Relaxed structures: V2Ir3Zn

In V2Ir3Zn, one Zn atom in 4 was replaced by Al, Cu or Au. All runs used one cell of 24 atoms, in which the atoms and the lattice relaxed.

V2Ir3Zn (P4/mmm), relaxed in r2SCAN:
{"group": "P4/mmm", "cell": {"a": 2.794, "c": 10.502}, "sites": [["Ir", "1c", 0.5, 0.5, 0], ["Ir", "2h", 0.5, 0.5, 0.3286], ["V", "2g", 0, 0, 0.1714], ["Zn", "1b", 0, 0, 0.5]]}

V2Ir3Zn (P4/mmm), relaxed in r2SCAN+D3(BJ):
{"group": "P4/mmm", "cell": {"a": 2.783, "c": 10.437}, "sites": [["Ir", "1c", 0.5, 0.5, 0], ["Ir", "2h", 0.5, 0.5, 0.3294], ["V", "2g", 0, 0, 0.1716], ["Zn", "1b", 0, 0, 0.5]]}

V2Ir3Zn (P4/mmm), relaxed in HSE06:
{"group": "P4/mmm", "cell": {"a": 2.803, "c": 10.378}, "sites": [["Ir", "1c", 0.5, 0.5, 0], ["Ir", "2h", 0.5, 0.5, 0.3254], ["V", "2g", 0, 0, 0.1717], ["Zn", "1b", 0, 0, 0.5]]}

V2Ir3Zn (P4/mmm), relaxed in HSEsol:
{"group": "P4/mmm", "cell": {"a": 2.779, "c": 10.319}, "sites": [["Ir", "1c", 0.5, 0.5, 0], ["Ir", "2h", 0.5, 0.5, 0.3268], ["V", "2g", 0, 0, 0.1717], ["Zn", "1b", 0, 0, 0.5]]}

Al substituting for Zn in V2Ir3Zn (P4/mmm), 1 in 4, relaxed in r2SCAN:
{"group": "I4/mmm", "cell": {"a": 5.589, "c": 20.953}, "sites": [["Al", "2a", 0, 0, 0], ["Ir", "8f", 0.25, 0.25, 0.25], ["Ir", "16m", 0.2498, 0.2498, 0.0844], ["V", "4e", 0, 0, 0.1639], ["V", "4e", 0, 0, 0.335], ["V", "8g", 0, 0.5, 0.1639], ["Zn", "2b", 0, 0, 0.5], ["Zn", "4c", 0, 0.5, 0]]}

Al substituting for Zn in V2Ir3Zn (P4/mmm), 1 in 4, relaxed in PBEsol:
{"group": "I4/mmm", "cell": {"a": 5.541, "c": 21.055}, "sites": [["Al", "2a", 0, 0, 0], ["Ir", "8f", 0.25, 0.25, 0.25], ["Ir", "16m", 0.2499, 0.2499, 0.0849], ["V", "4e", 0, 0, 0.1643], ["V", "4e", 0, 0, 0.3347], ["V", "8g", 0, 0.5, 0.1644], ["Zn", "2b", 0, 0, 0.5], ["Zn", "4c", 0, 0.5, 0]]}

Al substituting for Zn in V2Ir3Zn (P4/mmm), 1 in 4, relaxed in r2SCAN+D3(BJ):
{"group": "I4/mmm", "cell": {"a": 5.565, "c": 20.843}, "sites": [["Al", "2a", 0, 0, 0], ["Ir", "8f", 0.25, 0.25, 0.25], ["Ir", "16m", 0.2498, 0.2498, 0.084], ["V", "4e", 0, 0, 0.1638], ["V", "4e", 0, 0, 0.335], ["V", "8g", 0, 0.5, 0.1639], ["Zn", "2b", 0, 0, 0.5], ["Zn", "4c", 0, 0.5, 0]]}

Al substituting for Zn in V2Ir3Zn (P4/mmm), 1 in 4, relaxed in HSE06:
{"group": "I4/mmm", "cell": {"a": 5.587, "c": 20.799}, "sites": [["Al", "2a", 0, 0, 0], ["Ir", "8f", 0.25, 0.25, 0.25], ["Ir", "16m", 0.2493, 0.2493, 0.0854], ["V", "4e", 0, 0, 0.1639], ["V", "4e", 0, 0, 0.3348], ["V", "8g", 0, 0.5, 0.164], ["Zn", "2b", 0, 0, 0.5], ["Zn", "4c", 0, 0.5, 0]]}

Al substituting for Zn in V2Ir3Zn (P4/mmm), 1 in 4, relaxed in HSEsol:
{"group": "I4/mmm", "cell": {"a": 5.544, "c": 20.673}, "sites": [["Al", "2a", 0, 0, 0], ["Ir", "8f", 0.25, 0.25, 0.25], ["Ir", "16m", 0.2496, 0.2496, 0.085], ["V", "4e", 0, 0, 0.1639], ["V", "4e", 0, 0, 0.3349], ["V", "8g", 0, 0.5, 0.164], ["Zn", "2b", 0, 0, 0.5], ["Zn", "4c", 0, 0.5, 0]]}

Cu substituting for Zn in V2Ir3Zn (P4/mmm), 1 in 4, relaxed in r2SCAN:
{"group": "I4/mmm", "cell": {"a": 5.582, "c": 20.981}, "sites": [["Cu", "2a", 0, 0, 0], ["Ir", "8f", 0.25, 0.25, 0.25], ["Ir", "16m", 0.2485, 0.2485, 0.0859], ["V", "4e", 0, 0, 0.1646], ["V", "4e", 0, 0, 0.3365], ["V", "8g", 0, 0.5, 0.1641], ["Zn", "2b", 0, 0, 0.5], ["Zn", "4c", 0, 0.5, 0]]}

Cu substituting for Zn in V2Ir3Zn (P4/mmm), 1 in 4, relaxed in PBEsol:
{"group": "I4/mmm", "cell": {"a": 5.533, "c": 21.063}, "sites": [["Cu", "2a", 0, 0, 0], ["Ir", "8f", 0.25, 0.25, 0.25], ["Ir", "16m", 0.2484, 0.2484, 0.0859], ["V", "4e", 0, 0, 0.165], ["V", "4e", 0, 0, 0.336], ["V", "8g", 0, 0.5, 0.1644], ["Zn", "2b", 0, 0, 0.5], ["Zn", "4c", 0, 0.5, 0]]}

Cu substituting for Zn in V2Ir3Zn (P4/mmm), 1 in 4, relaxed in r2SCAN+D3(BJ):
{"group": "I4/mmm", "cell": {"a": 5.559, "c": 20.855}, "sites": [["Cu", "2a", 0, 0, 0], ["Ir", "8f", 0.25, 0.25, 0.25], ["Ir", "16m", 0.2485, 0.2485, 0.0854], ["V", "4e", 0, 0, 0.1646], ["V", "4e", 0, 0, 0.3365], ["V", "8g", 0, 0.5, 0.164], ["Zn", "2b", 0, 0, 0.5], ["Zn", "4c", 0, 0.5, 0]]}

Cu substituting for Zn in V2Ir3Zn (P4/mmm), 1 in 4, relaxed in HSE06:
{"group": "I4/mmm", "cell": {"a": 5.608, "c": 20.71}, "sites": [["Cu", "2a", 0, 0, 0], ["Ir", "8f", 0.25, 0.25, 0.25], ["Ir", "16m", 0.249, 0.249, 0.0876], ["V", "4e", 0, 0, 0.1644], ["V", "4e", 0, 0, 0.3369], ["V", "8g", 0, 0.5, 0.164], ["Zn", "2b", 0, 0, 0.5], ["Zn", "4c", 0, 0.5, 0]]}

Cu substituting for Zn in V2Ir3Zn (P4/mmm), 1 in 4, relaxed in HSEsol:
{"group": "I4/mmm", "cell": {"a": 5.556, "c": 20.609}, "sites": [["Cu", "2a", 0, 0, 0], ["Ir", "8f", 0.25, 0.25, 0.25], ["Ir", "16m", 0.2489, 0.2489, 0.0869], ["V", "4e", 0, 0, 0.1644], ["V", "4e", 0, 0, 0.337], ["V", "8g", 0, 0.5, 0.164], ["Zn", "2b", 0, 0, 0.5], ["Zn", "4c", 0, 0.5, 0]]}

Au substituting for Zn in V2Ir3Zn (P4/mmm), 1 in 4, relaxed in r2SCAN:
{"group": "I4/mmm", "cell": {"a": 5.574, "c": 21.52}, "sites": [["Au", "2a", 0, 0, 0], ["Ir", "8f", 0.25, 0.25, 0.25], ["Ir", "16m", 0.2498, 0.2498, 0.4098], ["V", "4e", 0, 0, 0.1668], ["V", "4e", 0, 0, 0.3342], ["V", "8g", 0, 0.5, 0.166], ["Zn", "2b", 0, 0, 0.5], ["Zn", "4c", 0, 0.5, 0]]}

Au substituting for Zn in V2Ir3Zn (P4/mmm), 1 in 4, relaxed in PBEsol:
{"group": "I4/mmm", "cell": {"a": 5.525, "c": 21.581}, "sites": [["Au", "2a", 0, 0, 0], ["Ir", "8f", 0.25, 0.25, 0.25], ["Ir", "16m", 0.2499, 0.2499, 0.4101], ["V", "4e", 0, 0, 0.1669], ["V", "4e", 0, 0, 0.3336], ["V", "8g", 0, 0.5, 0.1661], ["Zn", "2b", 0, 0, 0.5], ["Zn", "4c", 0, 0.5, 0]]}

Au substituting for Zn in V2Ir3Zn (P4/mmm), 1 in 4, relaxed in r2SCAN+D3(BJ):
{"group": "I4/mmm", "cell": {"a": 5.549, "c": 21.402}, "sites": [["Au", "2a", 0, 0, 0], ["Ir", "8f", 0.25, 0.25, 0.25], ["Ir", "16m", 0.2496, 0.2496, 0.4102], ["V", "4e", 0, 0, 0.1667], ["V", "4e", 0, 0, 0.3341], ["V", "8g", 0, 0.5, 0.1659], ["Zn", "2b", 0, 0, 0.5], ["Zn", "4c", 0, 0.5, 0]]}

Au substituting for Zn in V2Ir3Zn (P4/mmm), 1 in 4, relaxed in HSE06:
{"group": "I4/mmm", "cell": {"a": 5.595, "c": 21.26}, "sites": [["Au", "2a", 0, 0, 0], ["Ir", "8f", 0.25, 0.25, 0.25], ["Ir", "16m", 0.2498, 0.2498, 0.4081], ["V", "4e", 0, 0, 0.1668], ["V", "4e", 0, 0, 0.3349], ["V", "8g", 0, 0.5, 0.1659], ["Zn", "2b", 0, 0, 0.5], ["Zn", "4c", 0, 0.5, 0]]}

Au substituting for Zn in V2Ir3Zn (P4/mmm), 1 in 4, relaxed in HSEsol:
{"group": "I4/mmm", "cell": {"a": 5.545, "c": 21.152}, "sites": [["Au", "2a", 0, 0, 0], ["Ir", "8f", 0.25, 0.25, 0.25], ["Ir", "16m", 0.2498, 0.2498, 0.4087], ["V", "4e", 0, 0, 0.1669], ["V", "4e", 0, 0, 0.3348], ["V", "8g", 0, 0.5, 0.1659], ["Zn", "2b", 0, 0, 0.5], ["Zn", "4c", 0, 0.5, 0]]}
